Computed properties of Au2GaAlSe4 (I-42m)

This crystal was built from Cu2GaAlSe4 (I-42m) by replacing Cu by Au.

Method
We optimised the atoms and lattice with plane-wave r2SCAN in our DFT code, keeping the symmetry. For comparison we relaxed it with the hybrid HSE06 (our DFT code), PBEsol (our DFT code) and the machine-learned potential MACE-MPA-0.

Computing times, on virtual CPUs of a shared AMD EPYC server
Method | k-points | One run
r2SCAN (our DFT code) | 7×7×7 | 1.8 min on 1 CPU
r2SCAN (GPAW) | 7×7×7 | not given
PBEsol (our DFT code) | 7×7×7 | 70 s on 1 CPU
rMS-RPBEl (VASP) | 7×7×7 | not given
r2SCAN+D4+SOC (our DFT code) | 7×7×7 | 1.8 min on 2 CPUs
HSE06 (our DFT code) | 3×3×3 | 70 s on 1 CPU
B1WC (VASP) | 3×3×3 | not given
MACE-MPA-0 | n/a | under 1 s on 1 CPU
One run is the wall time to compute the 8-atom cell from scratch, at fixed geometry with those k-points, plus any analysis of its bands, orbitals and charges, which differs between methods. Semilocal runs correct the energies, forces and stresses of HSE06 (our DFT code) and B1WC (VASP) for a coarse k-mesh, and a single run's time leaves them out.

A machine-learned potential finds that this structure, once disturbed, distorts and gains at least 28 meV per atom. The HSE06 k-mesh is coarse, which can put its gap about 0.1 eV off.

Properties
Property | r2SCAN | HSE06 | PBEsol | MACE-MPA-0
Band gap (eV) | 0.00 | 0.39 | 0.00 | n/a
Formation energy (eV/atom) | −0.439 | −0.475 | −0.331 | −0.390
Volume per atom (Å³) | 24.44 | 24.46 | 24.09 | 25.18
Harmonic-mean electron mass (m_e) | n/a | 0.059 | n/a | n/a
Harmonic-mean hole mass (m_e) | n/a | 0.14 | n/a | n/a
Highest TO phonon at Γ (cm⁻¹) | 348 | n/a | 337 | 318

It has no band gap in r2SCAN.

Stability
At 0 K, r2SCAN finds it unstable, with imaginary vibration at the zone centre (down to 39i cm⁻¹).

Structure
The crystal is tetragonal, I-42m (No. 121), with a = 5.641 Å, c = 12.293 Å. Its sites are Al 2b (0, 0, 1/2); Au 4d (0, 1/2, 1/4); Ga 2a (0, 0, 0); Se 8i (0.252, 0.252, 0.1141). Al has 4 Se at 2.43 Å; Ga has 4 Se at 2.45 Å; Au has 4 Se at 2.60 Å.